Ag5Ga3 (C2/m)

This crystal was built from Ag5Al3 (C2/m) by replacing Al by Ga.

Structure relaxed by r2SCAN in a DFT program. Relaxed separately: the hybrid HSE06, PBEsol and the machine-learned potential PET-OMat-S.

Computing times, on virtual CPUs of a shared Intel Xeon server
Method | k-points | One run
r2SCAN | 14×14×14 | 3.7 min on 6 CPUs
PBEsol | 14×14×14 | 3 min on 4 CPUs
HSE06 | 11×11×11 | 3.2 min on 16 CPUs
PET-OMat-S | n/a | under 1 s on 1 CPU
One run is the wall time to compute the 8-atom cell from scratch, at fixed geometry with those k-points, plus any analysis of its bands, orbitals and charges, which differs between methods.

HSE06 tends to make a metal's bands too wide and its moments too large, so a GGA is often nearer to measurement. The density of states is a broadened average over interpolated bands, and can be 20% or more from the value at the Fermi level itself.

{"space_group": "C2/m (No. 12)", "abc_angstrom": [12.554, 2.889, 9.486], "angles": [90, 128.1, 90], "sites": [["Ga", "2d", 0, 0.5, 0.5], ["Ga", "4i", 0.3743, 0, 0.1178], ["Ag", "2a", 0, 0, 0], ["Ag", "4i", 0.1221, 0, 0.3738], ["Ag", "4i", 0.2408, 0, 0.7467]]}

Property | r2SCAN | HSE06 | PBEsol | PET-OMat-S
Formation energy (eV/atom) | 0.035 | −0.005 | −0.026 | −0.017
Volume per atom (Å³) | 16.92 | 17.27 | 16.43 | 17.74
Bulk modulus (GPa) | n/a | n/a | n/a | 71
Density of states at E_F (states/eV per atom) | 0.25 | 0.23 | 0.27 | n/a

It has no band gap in r2SCAN. It has none in HSE06 either.

At 0 K, PET-OMat-S finds no imaginary vibration in a supercell of 64 atoms. In r2SCAN it is unstable against its elements.